Relaxed structures: MnCoGe

In MnCoGe, one Mn atom in 12 was replaced by V or Zn. All runs used one cell of 36 atoms, in which the atoms and the lattice relaxed.

V substituting for Mn in MnCoGe (P63/mmc), 1 in 12, spin-polarized, relaxed in r2SCAN:
{"group": "P-31m", "cell": {"a": 7.049, "c": 10.602}, "sites": [["Co", "6k", 0, 0.3358, 0.3748], ["Co", "6k", 0, 0.3412, 0.872], ["Ge", "6k", 0, 0.3271, 0.1213], ["Ge", "6k", 0, 0.3314, 0.6255], ["Mn", "1b", 0, 0, 0.5], ["Mn", "2c", "1/3", "2/3", 0], ["Mn", "2d", "1/3", "2/3", 0.5], ["Mn", "2e", 0, 0, 0.2467], ["Mn", "4h", "1/3", "2/3", 0.2503], ["V", "1a", 0, 0, 0]]}

V substituting for Mn in MnCoGe (P63/mmc), 1 in 12, spin-polarized, relaxed in PBEsol (doubtful):
{"group": "P-31m", "cell": {"a": 6.973, "c": 10.056}, "sites": [["Co", "6k", 0, 0.3318, 0.8756], ["Co", "6k", 0, 0.3324, 0.3743], ["Ge", "6k", 0, 0.3334, 0.6249], ["Ge", "6k", 0, 0.3365, 0.126], ["Mn", "1b", 0, 0, 0.5], ["Mn", "2c", "1/3", "2/3", 0], ["Mn", "2d", "1/3", "2/3", 0.5], ["Mn", "2e", 0, 0, 0.2462], ["Mn", "4h", "1/3", "2/3", 0.2504], ["V", "1a", 0, 0, 0]]}

Zn substituting for Mn in MnCoGe (P63/mmc), 1 in 12, spin-polarized, relaxed in r2SCAN:
{"group": "P-31m", "cell": {"a": 7.047, "c": 10.627}, "sites": [["Co", "6k", 0, 0.3282, 0.8756], ["Co", "6k", 0, 0.3321, 0.3751], ["Ge", "6k", 0, 0.3335, 0.6261], ["Ge", "6k", 0, 0.3394, 0.1266], ["Mn", "1b", 0, 0, 0.5], ["Mn", "2c", "1/3", "2/3", 0], ["Mn", "2d", "1/3", "2/3", 0.5], ["Mn", "2e", 0, 0, 0.2464], ["Mn", "4h", "1/3", "2/3", 0.2509], ["Zn", "1a", 0, 0, 0]]}

Zn substituting for Mn in MnCoGe (P63/mmc), 1 in 12, spin-polarized, relaxed in PBEsol:
{"group": "P-31m", "cell": {"a": 6.972, "c": 10.075}, "sites": [["Co", "6k", 0, 0.3249, 0.878], ["Co", "6k", 0, 0.3325, 0.3753], ["Ge", "6k", 0, 0.3342, 0.6253], ["Ge", "6k", 0, 0.3433, 0.1296], ["Mn", "1b", 0, 0, 0.5], ["Mn", "2c", "1/3", "2/3", 0], ["Mn", "2d", "1/3", "2/3", 0.5], ["Mn", "2e", 0, 0, 0.2536], ["Mn", "4h", "1/3", "2/3", 0.2501], ["Zn", "1a", 0, 0, 0]]}
